Relaxed structures: Ti3Pt2Ga

In Ti3Pt2Ga, every Ga atom was replaced by Al or Si. Each began in the structure of Ti3Pt2Ga, and the atoms and the lattice relaxed within its symmetry.

Ti3Pt2Ga (P4/mmm), relaxed in TM (VASP):
{"group": "P4/mmm", "cell": {"a": 2.79, "c": 11.669}, "sites": [["Ga", "1d", 0.5, 0.5, 0.5], ["Pt", "2h", 0.5, 0.5, 0.1658], ["Ti", "1a", 0, 0, 0], ["Ti", "2g", 0, 0, 0.332]]}

Ti3Pt2Ga (P4/mmm), relaxed in HSEsol (our DFT code):
{"group": "P4/mmm", "cell": {"a": 2.773, "c": 11.602}, "sites": [["Ga", "1d", 0.5, 0.5, 0.5], ["Pt", "2h", 0.5, 0.5, 0.1646], ["Ti", "1a", 0, 0, 0], ["Ti", "2g", 0, 0, 0.3306]]}

Ti3Pt2Al (P4/mmm), relaxed in PBEsol (our DFT code):
{"group": "P4/mmm", "cell": {"a": 2.793, "c": 11.728}, "sites": [["Al", "1d", 0.5, 0.5, 0.5], ["Pt", "2h", 0.5, 0.5, 0.1639], ["Ti", "1a", 0, 0, 0], ["Ti", "2g", 0, 0, 0.3271]]}

Ti3Pt2Al (P4/mmm), relaxed in TM (VASP):
{"group": "P4/mmm", "cell": {"a": 2.799, "c": 11.758}, "sites": [["Al", "1d", 0.5, 0.5, 0.5], ["Pt", "2h", 0.5, 0.5, 0.1639], ["Ti", "1a", 0, 0, 0], ["Ti", "2g", 0, 0, 0.328]]}

Ti3Pt2Al (P4/mmm), relaxed in r2SCAN+SOC (our DFT code):
{"group": "P4/mmm", "cell": {"a": 2.81, "c": 11.782}, "sites": [["Al", "1d", 0.5, 0.5, 0.5], ["Pt", "2h", 0.5, 0.5, 0.1635], ["Ti", "1a", 0, 0, 0], ["Ti", "2g", 0, 0, 0.3272]]}

Ti3Pt2Al (P4/mmm), relaxed in HSE06 (our DFT code):
{"group": "P4/mmm", "cell": {"a": 2.802, "c": 11.782}, "sites": [["Al", "1d", 0.5, 0.5, 0.5], ["Pt", "2h", 0.5, 0.5, 0.1628], ["Ti", "1a", 0, 0, 0], ["Ti", "2g", 0, 0, 0.3271]]}

Ti3Pt2Al (P4/mmm), relaxed in HSEsol (our DFT code):
{"group": "P4/mmm", "cell": {"a": 2.78, "c": 11.704}, "sites": [["Al", "1d", 0.5, 0.5, 0.5], ["Pt", "2h", 0.5, 0.5, 0.1631], ["Ti", "1a", 0, 0, 0], ["Ti", "2g", 0, 0, 0.3268]]}

Ti3Pt2Si (P4/mmm), relaxed in PBEsol (our DFT code):
{"group": "P4/mmm", "cell": {"a": 2.775, "c": 11.401}, "sites": [["Pt", "2h", 0.5, 0.5, 0.1677], ["Si", "1d", 0.5, 0.5, 0.5], ["Ti", "1a", 0, 0, 0], ["Ti", "2g", 0, 0, 0.3407]]}

Ti3Pt2Si (P4/mmm), relaxed in LDA (VASP):
{"group": "P4/mmm", "cell": {"a": 2.756, "c": 11.335}, "sites": [["Pt", "2h", 0.5, 0.5, 0.1679], ["Si", "1d", 0.5, 0.5, 0.5], ["Ti", "1a", 0, 0, 0], ["Ti", "2g", 0, 0, 0.3406]]}

Ti3Pt2Si (P4/mmm), relaxed in TM (VASP):
{"group": "P4/mmm", "cell": {"a": 2.782, "c": 11.437}, "sites": [["Pt", "2h", 0.5, 0.5, 0.1676], ["Si", "1d", 0.5, 0.5, 0.5], ["Ti", "1a", 0, 0, 0], ["Ti", "2g", 0, 0, 0.3413]]}

Ti3Pt2Si (P4/mmm), relaxed in r2SCAN+SOC (our DFT code):
{"group": "P4/mmm", "cell": {"a": 2.793, "c": 11.459}, "sites": [["Pt", "2h", 0.5, 0.5, 0.1668], ["Si", "1d", 0.5, 0.5, 0.5], ["Ti", "1a", 0, 0, 0], ["Ti", "2g", 0, 0, 0.3406]]}

Ti3Pt2Si (P4/mmm), relaxed in HSE06 (our DFT code):
{"group": "P4/mmm", "cell": {"a": 2.788, "c": 11.44}, "sites": [["Pt", "2h", 0.5, 0.5, 0.1653], ["Si", "1d", 0.5, 0.5, 0.5], ["Ti", "1a", 0, 0, 0], ["Ti", "2g", 0, 0, 0.341]]}

Ti3Pt2Si (P4/mmm), relaxed in HSEsol (our DFT code):
{"group": "P4/mmm", "cell": {"a": 2.764, "c": 11.371}, "sites": [["Pt", "2h", 0.5, 0.5, 0.1658], ["Si", "1d", 0.5, 0.5, 0.5], ["Ti", "1a", 0, 0, 0], ["Ti", "2g", 0, 0, 0.3408]]}

Ti3Pt2Si (P4/mmm), relaxed in optB88-vdW (CP2K):
{"group": "P4/mmm", "cell": {"a": 2.816, "c": 11.505}, "sites": [["Pt", "2h", 0.5, 0.5, 0.1672], ["Si", "1d", 0.5, 0.5, 0.5], ["Ti", "1a", 0, 0, 0], ["Ti", "2g", 0, 0, 0.3399]]}

Ti3Pt2Si (P4/mmm), held on the lattice of Ti3Pt2Ga, relaxed in r2SCAN (our DFT code):
{"group": "P4/mmm", "cell": {"a": 2.808, "c": 11.665}, "sites": [["Pt", "2h", 0.5, 0.5, 0.1663], ["Si", "1d", 0.5, 0.5, 0.5], ["Ti", "1a", 0, 0, 0], ["Ti", "2g", 0, 0, 0.3398]]}

Ti3Pt2Si (P4/mmm), held on the lattice of Ti3Pt2Ga, relaxed in PBEsol (our DFT code):
{"group": "P4/mmm", "cell": {"a": 2.787, "c": 11.606}, "sites": [["Pt", "2h", 0.5, 0.5, 0.1673], ["Si", "1d", 0.5, 0.5, 0.5], ["Ti", "1a", 0, 0, 0], ["Ti", "2g", 0, 0, 0.3396]]}

Ti3Pt2Si (P4/mmm), held on the lattice of Ti3Pt2Ga, relaxed in TM (VASP):
{"group": "P4/mmm", "cell": {"a": 2.79, "c": 11.672}, "sites": [["Pt", "2h", 0.5, 0.5, 0.1672], ["Si", "1d", 0.5, 0.5, 0.5], ["Ti", "1a", 0, 0, 0], ["Ti", "2g", 0, 0, 0.34]]}

Ti3Pt2Si (P4/mmm), held on the lattice of Ti3Pt2Ga, relaxed in r2SCAN+SOC (our DFT code):
{"group": "P4/mmm", "cell": {"a": 2.805, "c": 11.672}, "sites": [["Pt", "2h", 0.5, 0.5, 0.1663], ["Si", "1d", 0.5, 0.5, 0.5], ["Ti", "1a", 0, 0, 0], ["Ti", "2g", 0, 0, 0.3396]]}

Ti3Pt2Si (P4/mmm), held on the lattice of Ti3Pt2Ga, relaxed in HSE06 (our DFT code):
{"group": "P4/mmm", "cell": {"a": 2.797, "c": 11.692}, "sites": [["Pt", "2h", 0.5, 0.5, 0.1647], ["Si", "1d", 0.5, 0.5, 0.5], ["Ti", "1a", 0, 0, 0], ["Ti", "2g", 0, 0, 0.3398]]}

Ti3Pt2Si (P4/mmm), held on the lattice of Ti3Pt2Ga, relaxed in HSEsol (our DFT code):
{"group": "P4/mmm", "cell": {"a": 2.774, "c": 11.6}, "sites": [["Pt", "2h", 0.5, 0.5, 0.1652], ["Si", "1d", 0.5, 0.5, 0.5], ["Ti", "1a", 0, 0, 0], ["Ti", "2g", 0, 0, 0.3396]]}
